Crystal record: IrNiGeSi (Pmn21)

IrNiGeSi was built from PtNiGeSi (Pmn21; itself made from NiGe by substitution) by replacing Pt by Ir.

Quantum ESPRESSO relaxed the cell in PBEsol, with GBRV 1.5 ultrasoft PBEsol pseudopotentials, cutoffs of 45 Ry for the orbitals and 360 Ry for the density, and Gaussian smearing of 0.1 eV. A copy was also relaxed with the machine-learned potential PET-OMat-S and PBE (VASP).

Computing times, on virtual CPUs of a shared server
Method | k-points | One run
PBEsol (Quantum ESPRESSO) | 10×6×6 | 1.8 min on 8 CPUs
PBE (VASP) | 10×6×6 | not given
r2SCAN (GPAW) | 10×6×6 | not given
PET-OMat-S | n/a | under 1 s on 1 CPU
One run is the wall time to compute the 8-atom cell from scratch, at fixed geometry with those k-points, plus any analysis of its bands, orbitals and charges, which differs between methods.

The density of states is a broadened average over interpolated bands, and can be 20% or more from the value at the Fermi level itself. The properties listed below are for a state with no moment on Ni.

Property | Method and value
Formation energy (eV/atom) | PBEsol gives −0.536, PET-OMat-S gives −0.466, PBE gives −0.489
Volume per atom (Å³) | PBEsol gives 13.74, PET-OMat-S gives 14.28, PBE gives 14.27
Bulk modulus (GPa) | PET-OMat-S gives 164
Density of states at E_F (states/eV per atom) | PBEsol gives 0.18, PBE gives 0.19

It has no band gap in PBEsol.

At 0 K, PET-OMat-S finds a vibration that is very soft or unstable.

data_IrNiGeSi
_symmetry_space_group_name_H-M 'Pmn21'
_symmetry_Int_Tables_number 31
_cell_length_a 3.5
_cell_length_b 5.288
_cell_length_c 5.94
_cell_angle_alpha 90
_cell_angle_beta 90
_cell_angle_gamma 90
loop_
_atom_site_label
_atom_site_fract_x
_atom_site_fract_y
_atom_site_fract_z
Si1 0 0.4402 0.0892
Ni1 0 0.2559 0.6938
Ge1 0 0.9297 0.4128
Ir1 0 0.7437 0.8043